Hexagonal Co4NiCu from first principles

The starting structure is that of Co (P6_3/mmc), with 1/6 of the Co replaced by Ni and 1/6 of the Co replaced by Cu in one ordered arrangement.

How was it computed?
PBEsol: plane-wave DFT (VASP), gave the structure
HSE06: hybrid DFT (our DFT code), at the PBEsol geometry

Computing times, on virtual CPUs of a shared AMD EPYC server
Method | k-points | One run
PBEsol (VASP) | 10×10×9 | not given
r2SCAN+SOC (VASP) | 10×10×9 | not given
r2SCAN (our DFT code) | 10×10×9 | 96 s on 1 CPU
HSE06 (our DFT code) | 8×8×7 | 57 s on 8 CPUs
HSEsol (our DFT code) | 8×8×7 | 59 s on 8 CPUs
PBEsol+DMFT (w2dynamics) | 12×14×14 | not given
One run is the wall time to compute the 6-atom cell from scratch, at fixed geometry with those k-points, plus any analysis of its bands, orbitals and charges, which differs between methods. DMFT's k-points and times are for primitive cells, which can have fewer atoms, and one run covers its bands and all the iterations of its loop.

The anisotropy is the energy with the spins across an axis, as a mean over such directions, less that with them along it. Here that axis is the crystal's main axis of symmetry. It is the spin-orbit part alone, with no dipolar or shape energy, for a perfectly ordered crystal at 0 K, from the magnetic force theorem on a finer k-mesh than the one listed (in the first method, 18×18×16). In tests on 17 metals, PBEsol gave the measured sign for 16, but came within a factor of two for only 10. HSE06 tends to make a metal's bands too wide and its moments too large, so a GGA is often nearer to measurement. Bulk Co4NiCu was computed with parallel spins. At its relaxed geometry under PBEsol, the lower of two antiparallel starts ends about 115 meV per magnetic atom higher, and no other order was tried.

Where are the atoms?
The crystal is hexagonal (P-6). Its primitive cell in POSCAR format:
Co4NiCu
1.0
4.2597 0 0
-2.1298 3.689 0
0 0 4.0179
Co Ni Cu
4 1 1
Direct
0.6669 0.6679 0.5
0.3321 0.999 0.5
0.001 0.3331 0.5
0.3333 0.6667 0
0 0 0
0.6667 0.3333 0

What does the calculation predict?
Property | Method and value
Formation energy (eV/atom) | PBEsol gives 0.068
Spin moment per atom (μB) | PBEsol gives 1.19, HSE06 gives 1.42
Volume per atom (Å³) | PBEsol gives 10.52
Magnetocrystalline anisotropy (positive for an easy axis), in meV/atom | PBEsol gives 0.050

It has no band gap in PBEsol, and the states at the Fermi level are mainly Co d. It has none in HSE06 or HSEsol either. r2SCAN in our DFT code disagrees on the magnetocrystalline anisotropy (positive for an easy axis), giving 0.144 meV/atom. Dynamical mean-field theory (PBEsol+DMFT in w2dynamics; U = 7.3 eV and J = 0.88 eV on Co d; U = 8.5 eV and J = 0.93 eV on Ni d) describes the paramagnet at 600 K. Such results depend on U and J. The paramagnet is a metal whose quasiparticles are damped, so its mass enhancement is rough. It has a mass enhancement of 2.5 and unscreened d moments of up to 1.0 μB.

What is known of its stability?
At 0 K, PBEsol in our DFT code finds no imaginary vibration at the zone centre. In PBEsol it is unstable against its elements.